Relaxed structures: VFe4Au

In VFe4Au, one V atom in 4 was replaced by Nb, Hf or Ta. All runs used one cell of 24 atoms, in which the atoms and the lattice relaxed.

VFe4Au (F-43m), spin-polarized, relaxed in PBEsol (VASP) (doubtful):
{"group": "F-43m", "cell": {"a": 6.621}, "sites": [["Au", "4c", 0.25, 0.25, 0.25], ["Fe", "16e", 0.1249, 0.1249, 0.6249], ["V", "4a", 0, 0, 0]]}

VFe4Au (F-43m), spin-polarized, relaxed in LDA (our DFT code) (doubtful):
{"group": "F-43m", "cell": {"a": 6.535}, "sites": [["Au", "4c", 0.25, 0.25, 0.25], ["Fe", "16e", 0.1247, 0.1247, 0.6247], ["V", "4a", 0, 0, 0]]}

VFe4Au (F-43m), spin-polarized, relaxed in r2SCAN (our DFT code) (doubtful):
{"group": "F-43m", "cell": {"a": 6.813}, "sites": [["Au", "4c", 0.25, 0.25, 0.25], ["Fe", "16e", 0.1258, 0.1258, 0.6258], ["V", "4a", 0, 0, 0]]}

Nb substituting for V in VFe4Au (F-43m), 1 in 4, spin-polarized, relaxed in PBEsol (VASP) (doubtful):
{"group": "P-43m", "cell": {"a": 6.642}, "sites": [["Au", "4e", 0.2521, 0.2521, 0.2521], ["Fe", "4e", 0.3754, 0.3754, 0.6246], ["Fe", "12i", 0.1256, 0.1256, 0.6232], ["Nb", "1a", 0, 0, 0], ["V", "3c", 0, 0.5, 0.5]]}

Nb substituting for V in VFe4Au (F-43m), 1 in 4, spin-polarized, relaxed in LDA (our DFT code) (doubtful):
{"group": "P-43m", "cell": {"a": 6.561}, "sites": [["Au", "4e", 0.2523, 0.2523, 0.2523], ["Fe", "4e", 0.3755, 0.3755, 0.6245], ["Fe", "12i", 0.1256, 0.1256, 0.6226], ["Nb", "1a", 0, 0, 0], ["V", "3c", 0, 0.5, 0.5]]}

Nb substituting for V in VFe4Au (F-43m), 1 in 4, spin-polarized, relaxed in r2SCAN (our DFT code) (doubtful):
{"group": "P-43m", "cell": {"a": 6.827}, "sites": [["Au", "4e", 0.2519, 0.2519, 0.2519], ["Fe", "4e", 0.3754, 0.3754, 0.6246], ["Fe", "12i", 0.1268, 0.1268, 0.6253], ["Nb", "1a", 0, 0, 0], ["V", "3c", 0, 0.5, 0.5]]}

Hf substituting for V in VFe4Au (F-43m), 1 in 4, spin-polarized, relaxed in PBEsol (VASP) (doubtful):
{"group": "P-43m", "cell": {"a": 6.658}, "sites": [["Au", "4e", 0.2524, 0.2524, 0.2524], ["Fe", "4e", 0.3758, 0.3758, 0.6242], ["Fe", "12i", 0.1268, 0.1268, 0.6212], ["Hf", "1a", 0, 0, 0], ["V", "3c", 0, 0.5, 0.5]]}

Hf substituting for V in VFe4Au (F-43m), 1 in 4, spin-polarized, relaxed in LDA (our DFT code) (doubtful):
{"group": "P-43m", "cell": {"a": 6.577}, "sites": [["Au", "4e", 0.2527, 0.2527, 0.2527], ["Fe", "4e", 0.3758, 0.3758, 0.6242], ["Fe", "12i", 0.1267, 0.1267, 0.6206], ["Hf", "1a", 0, 0, 0], ["V", "3c", 0, 0.5, 0.5]]}

Hf substituting for V in VFe4Au (F-43m), 1 in 4, spin-polarized, relaxed in r2SCAN (our DFT code) (doubtful):
{"group": "P-43m", "cell": {"a": 6.847}, "sites": [["Au", "4e", 0.2518, 0.2518, 0.2518], ["Fe", "4e", 0.3766, 0.3766, 0.6234], ["Fe", "12i", 0.1281, 0.1281, 0.6239], ["Hf", "1a", 0, 0, 0], ["V", "3c", 0, 0.5, 0.5]]}

Ta substituting for V in VFe4Au (F-43m), 1 in 4, spin-polarized, relaxed in PBEsol (VASP) (doubtful):
{"group": "P-43m", "cell": {"a": 6.641}, "sites": [["Au", "4e", 0.2522, 0.2522, 0.2522], ["Fe", "4e", 0.3753, 0.3753, 0.6247], ["Fe", "12i", 0.1254, 0.1254, 0.6236], ["Ta", "1a", 0, 0, 0], ["V", "3c", 0, 0.5, 0.5]]}

Ta substituting for V in VFe4Au (F-43m), 1 in 4, spin-polarized, relaxed in LDA (our DFT code) (doubtful):
{"group": "P-43m", "cell": {"a": 6.559}, "sites": [["Au", "4e", 0.2523, 0.2523, 0.2523], ["Fe", "4e", 0.3754, 0.3754, 0.6246], ["Fe", "12i", 0.1254, 0.1254, 0.623], ["Ta", "1a", 0, 0, 0], ["V", "3c", 0, 0.5, 0.5]]}

Ta substituting for V in VFe4Au (F-43m), 1 in 4, spin-polarized, relaxed in r2SCAN (our DFT code) (doubtful):
{"group": "P-43m", "cell": {"a": 6.821}, "sites": [["Au", "4e", 0.2517, 0.2517, 0.2517], ["Fe", "4e", 0.3757, 0.3757, 0.6243], ["Fe", "12i", 0.1266, 0.1266, 0.6262], ["Ta", "1a", 0, 0, 0], ["V", "3c", 0, 0.5, 0.5]]}
